Crystal record: In4AlSb5 (R-3m)

In4AlSb5 was modelled from In4GaSb5 (R-3m; itself made from InSb by substitution) by replacing Ga by Al.

How was it computed?
Structure relaxed by r2SCAN in our DFT code. Relaxed separately: PBEsol (our DFT code) and the machine-learned potential PET-MAD-S 1.6.

Computing times, on virtual CPUs of a shared AMD EPYC server
Method | k-points | One run
r2SCAN (our DFT code) | 8×8×8 | 2.3 min on 1 CPU
r2SCAN (VASP) | 8×8×8 | not given
PBEsol (our DFT code) | 8×8×8 | 69 s on 1 CPU
HSE06 (our DFT code) | 8×8×8 | 45 s on 16 CPUs
PET-MAD-S 1.6 | n/a | under 1 s on 1 CPU
One run is the wall time to compute the 10-atom cell from scratch, at fixed geometry with those k-points, plus any analysis of its bands, orbitals and charges, which differs between methods.

A machine-learned potential finds that this structure, once disturbed, distorts and gains at least 19 meV per atom. The density of states is a broadened average over interpolated bands, and can be 20% or more from the value at the Fermi level itself.

Where are the atoms?
{"space_group": "R-3m (No. 166, hexagonal axes)", "abc_angstrom": [4.266, 4.266, 51.926], "angles": [90, 90, 120], "sites": [["Al", "3b", 0, 0, 0.5], ["In", "6c", 0, 0, 0.1021], ["In", "6c", 0, 0, 0.2991], ["Sb", "6c", 0, 0, 0.1952], ["Sb", "6c", 0, 0, 0.4017], ["Sb", "3a", 0, 0, 0]]}

What is known of its stability?
At 0 K, PET-MAD-S 1.6 finds no imaginary vibration in a supercell of 40 atoms.

What does the calculation predict?
Method | Formation energy (eV/atom) | Volume per atom (Å³) | Bulk modulus (GPa) | Density of states at E_F (states/eV per atom)
r2SCAN | −0.032 | 27.27 | n/a | 0.59
PBEsol | 0.006 | 26.59 | n/a | 0.59
PET-MAD-S 1.6 | −0.029 | 27.14 | 53 | n/a

It has no band gap in r2SCAN, and the states at the Fermi level are mainly Sb p. It has none in HSE06 either.